Crystal record: HgSnN2 (P-6m2)

HgSnN2 was modelled from HgSiN2 (P-6m2; itself made from BN by substitution) by replacing Si by Sn.

How was it computed?
We optimised the atoms and lattice with plane-wave PBE+D3(BJ) in VASP, keeping the symmetry.

Computing times, on virtual CPUs of a shared server
Method | k-points | One run
PBE+D3(BJ) (VASP) | 13×13×7 | 66 s on 1 CPU
LAK (VASP) | 13×13×7 | 4 min on 1 CPU
One run is the wall time to compute the 4-atom cell from scratch, at fixed geometry with those k-points, plus any analysis of its bands, orbitals and charges, which differs between methods.

A machine-learned potential finds that this structure, once disturbed, distorts and gains at least 476 meV per atom. The density of states is a broadened average over interpolated bands, and can be 20% or more from the value at the Fermi level itself. The Fermi velocity is from interpolated bands, which at times puts it 10 to 20% too low.

What does the calculation predict?
Method | Formation energy (eV/atom) | Volume per atom (Å³) | Density of states at E_F (states/eV per atom) | Mean Fermi velocity (10⁵ m/s)
PBE+D3(BJ) | 1.095 | 17.81 | 0.34 | 3.3

It has no band gap in PBE+D3(BJ). With 18×18×9 k-points in place of 13×13×7, PBE+D3(BJ) gives a density of states at E_F of 0.29 states/eV per atom. Local-orbital vdW-DF in the program SIESTA disagrees on the volume per atom, giving 19.35 Å³.

What is known of its stability?
In PBE+D3(BJ) it is unstable against its elements.

Where are the atoms?
Hexagonal, P-6m2 (No. 187), with a = 3.646 Å, c = 6.187 Å
N 1e (2/3, 1/3, 0), 1d (1/3, 2/3, 1/2)
Sn 1b (0, 0, 1/2)
Hg 1a (0, 0, 0)